Trigonal Na2SrMnP2O8 from first principles

Na2SrMnP2O8 was built from Na2BaMnP2O8 (P-3m1) by replacing Ba by Sr.

Method
We optimised the atoms and lattice with plane-wave HSE06 in VASP, keeping the symmetry. For comparison we relaxed it with r2SCAN (VASP) and the machine-learned potential SevenNet-l3i5.

Computing times, on virtual CPUs of a shared Intel Xeon server
Method | k-points | One run
HSE06 (VASP) | 3×3×2 | not given
r2SCAN (VASP) | 6×6×4 | not given
revTPSS (VASP) | 6×6×4 | not given
SevenNet-l3i5 | n/a | under 1 s on 1 CPU
PBEsol+DMFT (w2dynamics) | 8×8×6 | 6.5 min on 8 CPUs
One run is the wall time to compute the 14-atom cell from scratch, at fixed geometry with those k-points, plus any analysis of its bands, orbitals and charges, which differs between methods. Semilocal runs correct the energies, forces and stresses of HSE06 (VASP) for a coarse k-mesh, and a single run's time leaves them out. DMFT's k-points and times are for primitive cells, which can have fewer atoms, and one run covers its bands and all the iterations of its loop.

A machine-learned potential finds that this structure, once disturbed, distorts and gains at least 8 meV per atom. The formation energy's elemental references include antiferromagnetic fcc Mn and orthorhombic P. The HSE06 k-mesh is coarse, which can put its gap about 0.1 eV off. The spins were started parallel, and another order may lie lower.

Structure
data_Na2SrMnP2O8
_symmetry_space_group_name_H-M 'P-3m1'
_symmetry_Int_Tables_number 164
_cell_length_a 5.363
_cell_length_b 5.363
_cell_length_c 6.87
_cell_angle_alpha 90
_cell_angle_beta 90
_cell_angle_gamma 120
loop_
_atom_site_label
_atom_site_fract_x
_atom_site_fract_y
_atom_site_fract_z
O1 0.6667 0.3333 0.0014
O2 0.3565 0.1782 0.3009
Na1 0.3333 0.6667 0.3231
P1 0.6667 0.3333 0.2212
Mn1 0 0 0.5
Sr1 0 0 0

Properties
Property | HSE06 | r2SCAN | SevenNet-l3i5
Band gap (eV) | 5.32 | 3.40 | n/a
Formation energy (eV/atom) | −2.580 | −2.671 | n/a
Spin moment per atom (μB) | 0.36 | 0.36 | n/a
Volume per atom (Å³) | 12.22 | 12.05 | 12.65
Bulk modulus (GPa) | n/a | n/a | 76

PBEsol in the program VASP disagrees on the band gap, giving 2.04 eV. Dynamical mean-field theory (PBEsol+DMFT in w2dynamics; U = 6.8 eV and J = 0.76 eV on Mn d; a static U of 8 eV on O p and 2 eV on P p) describes the paramagnet at 600 K. Such results depend on U and J, and a gap is typically 0.6 eV off. The paramagnet is an insulator, whose gap is set by a wide band with few states. It has a gap of about 5.1 eV and unscreened d moments of up to 4.8 μB.

Stability
At 0 K, SevenNet-l3i5 finds it unstable, with imaginary vibration at the zone centre (down to 96i cm⁻¹).